Crystal record: Ta2FeCoNi4 (Cmmm)

Ta2FeCoNi4 was derived from TaCoNi2 (I4/mmm) by replacing 50% of the Co by Fe in an ordered pattern.

r2SCAN: meta-GGA DFT (our DFT code), gave the structure
PBEsol: plane-wave DFT (our DFT code), relaxed for itself
PBEsol+SOC: plane-wave DFT (VASP), at the r2SCAN geometry

Computing times, on virtual CPUs of a shared Intel Xeon server
Method | k-points | One run
r2SCAN (our DFT code) | 9×9×7 | 3.6 min on 4 CPUs
PBEsol (our DFT code) | 9×9×7 | 3 min on 1 CPU
PBEsol+SOC (VASP) | 9×9×7 | not given
r2SCAN+rVV10 (our DFT code) | 9×9×7 | 3.1 min on 1 CPU
HSE06 (our DFT code) | 7×7×6 | 3.2 min on 8 CPUs
PBEsol+DMFT (w2dynamics) | 8×8×8 | not given
One run is the wall time to compute the 8-atom cell from scratch, at fixed geometry with those k-points, plus any analysis of its bands, orbitals and charges, which differs between methods. DMFT's k-points and times are for primitive cells, which can have fewer atoms, and one run covers its bands and all the iterations of its loop.

r2SCAN tends to overstate a metal's moments. Bulk Ta2FeCoNi4 was computed with parallel spins. At its relaxed geometry under PBEsol, one antiparallel start ends about 35 meV per magnetic atom higher, and no other order was tried. That test may not hold for r2SCAN, which finds much larger moments.

The crystal is orthorhombic (Cmmm). Its primitive cell in POSCAR format:
Ta2FeCoNi4
1.0
-1.7964 1.7964 -3.7701
1.7964 -1.7964 -3.7701
-3.5978 -3.5978 0
Fe Co Ni Ta
1 1 4 2
Direct
0.5 0.5 0
0 0 0.5
0 0.5 0.7483
0.5 0 0.2517
0.5 0 0.7483
0 0.5 0.2517
0 0 0
0.5 0.5 0.5

Property | r2SCAN | PBEsol | PBEsol+SOC
Formation energy (eV/atom) | −0.194 | −0.278 | n/a
Spin moment per atom (μB) | 0.41 | 0.28 | 0.28
Volume per atom (Å³) | 12.18 | 11.90 | n/a
Bulk modulus (GPa) | n/a | 240 | n/a

It has no band gap in r2SCAN. The hybrid HSE12s in our DFT code has no result, as its electronic state failed the program's own checks. Dynamical mean-field theory (PBEsol+DMFT in w2dynamics; U = 7.3 eV and J = 0.88 eV on Co d; U = 6.6 eV and J = 0.82 eV on Fe d; U = 8.5 eV and J = 0.93 eV on Ni d) describes the paramagnet at 600 K. Such results depend on U and J. The paramagnet is a metal whose quasiparticles are damped, so its mass enhancement is rough. It has a mass enhancement of 2.0 and unscreened d moments of up to 1.2 μB.

At 0 K, r2SCAN finds no imaginary vibration at the zone centre. Its r2SCAN energy of mixing from TaCoNi2 and TaFeNi2 in the I4/mmm structure is −6 meV/atom.